Relaxed structures: SmMn2Si2

Biaxial strain was applied to SmMn2Si2 in the (001) plane. Positive strain is tensile. Indices refer to the conventional cell of the ordered crystal (I4/mmm). The atoms and the rest of the lattice relaxed, so that the only stress is the imposed one.

SmMn2Si2 (I4/mmm), -1% biaxial strain in the (001) plane, spin-polarized, relaxed in PBEsol:
{"group": "I4/mmm", "cell": {"a": 3.839, "c": 10.501}, "sites": [["Mn", "4d", 0, 0.5, 0.25], ["Si", "4e", 0, 0, 0.3772], ["Sm", "2a", 0, 0, 0]]}

SmMn2Si2 (I4/mmm), -2% biaxial strain in the (001) plane, spin-polarized, relaxed in PBEsol:
{"group": "I4/mmm", "cell": {"a": 3.8, "c": 10.598}, "sites": [["Mn", "4d", 0, 0.5, 0.25], ["Si", "4e", 0, 0, 0.3779], ["Sm", "2a", 0, 0, 0]]}

SmMn2Si2 (I4/mmm), -3% biaxial strain in the (001) plane, spin-polarized, relaxed in PBEsol:
{"group": "I4/mmm", "cell": {"a": 3.762, "c": 10.696}, "sites": [["Mn", "4d", 0, 0.5, 0.25], ["Si", "4e", 0, 0, 0.3784], ["Sm", "2a", 0, 0, 0]]}

SmMn2Si2 (I4/mmm), -3% biaxial strain in the (001) plane, other dimensions held, spin-polarized, relaxed in PBEsol:
{"group": "I4/mmm", "cell": {"a": 3.762, "c": 10.4}, "sites": [["Mn", "4d", 0, 0.5, 0.25], ["Si", "4e", 0, 0, 0.3794], ["Sm", "2a", 0, 0, 0]]}
